Crystal record: FeB2SnO6 (P-1)

The starting structure is that of MgB2SnO6 (R-3), with Mg replaced by Fe.

VASP relaxed the atoms and the lattice in PBE+U, with PBE PAW potentials (B, O, Fe_pv, Sn_d), a 520 eV cutoff, Gaussian smearing of 0.05 eV, U = 5.3 eV on Fe d and 6×6×6 k-points along the computed cell's own vectors. r2SCAN was run once at that geometry, with no U, from the same starting spins. The spins are collinear and spin–orbit coupling is left out, so no moment has an orbital part. An atom's moment is the part within a sphere round it, so the atoms' moments needn't add up to the cell's. In a test, such moments on V to Ni lay typically 0.2 to 0.4 μB from measured ordered moments. In a test, a search of spin orders like the one below ended with antiparallel spins for three in four known antiferromagnets, and with parallel ones for seven in eight ferromagnets.

Computing times, on virtual CPUs of a shared server
Method | k-points | Work | Runs | Total CPU time
PBE+U (VASP) | 6×6×6 | 1 cell of 10 atoms, relaxed | 15 | 5.8 h
r2SCAN (VASP) | 6×6×6 | 1 cell of 10 atoms, fixed geometry | 1 | 58 min
A total includes any relaxation, mostly from another method's geometry, and further runs for band edges, spin states, other properties or references, whose cells and meshes can differ.

The relaxed crystal lies within 0.1 Å of the higher symmetry R-3. In a test of crystals so near a higher symmetry, about one in twenty had stopped over 1 meV per atom short of its minimum. The PBE+U formation energy is against the pure elements, each relaxed by the same method but with no U on Fe. It includes the fitted corrections of Wang et al. (2021) that the Materials Project uses: −0.687 eV for each O and −2.256 eV for each Fe. In a test on known compounds, such values lay typically 0.05 eV per atom from measured enthalpies, and over 0.18 in one case of ten. It doesn't show whether the crystal is stable against other compounds.

The crystal is triclinic, P-1 (No. 2), with a = 4.785 Å, b = 4.801 Å, c = 5.826 Å, α = 90.4°, β = 114.0°, γ = 119.7°. These and the sites are of the conventional cell, and the computed one has 10 atoms.

Element | Site | Position | Spin moment in PBE+U (μB) | Spin moment in r2SCAN (μB)
B | 2i | 0.4915, 0.2457, 0.7385 | 0.01 | 0.01
O | 2i | 0.7923, 0.0443, 0.2583 | 0.02 | 0.03
O | 2i | 0.5151, 0.4689, 0.2599 | 0.02 | 0.03
O | 2i | 0.2146, 0.7476, 0.2599 | 0.02 | 0.03
Fe | 1a | 0, 0, 0 | 3.77 | 3.68
Sn | 1g | 0, 1/2, 1/2 | 0.01 | 0.01

Property | Method and value
Net spin moment of the 10-atom cell | PBE+U gives 4.00 μB, r2SCAN gives 4.00 μB
Formation energy | PBE+U gives −2.387 eV/atom
Volume | PBE+U gives 10.25 Å³ per atom

In PBE+U the state given has parallel spins, and a gap at the computed k-points. Its spins started with sizes of 5 μB on Fe. The crystal was first relaxed from a start with parallel spins, and two other patterns of signs were then tried at that geometry. The first state was taken further. The nearest other had antiparallel spins that cancel, and lay within 1 meV per atom of Fe of it, above or below. So small a difference leaves the true order open. While the symmetry was kept, the lowest of these states had partly filled d levels and no gap. So it was relaxed again with no symmetry, which lets the d orbitals fill otherwise. That lowered it by 112 meV per atom, and gave the structure and values here. The orders weren't compared again. Any distortions of under 0.02 Å were then averaged out. The crystal started in the space group R-3 and ended in P-1. That change may belong to this one state at 0 K, and need not be seen in a sample.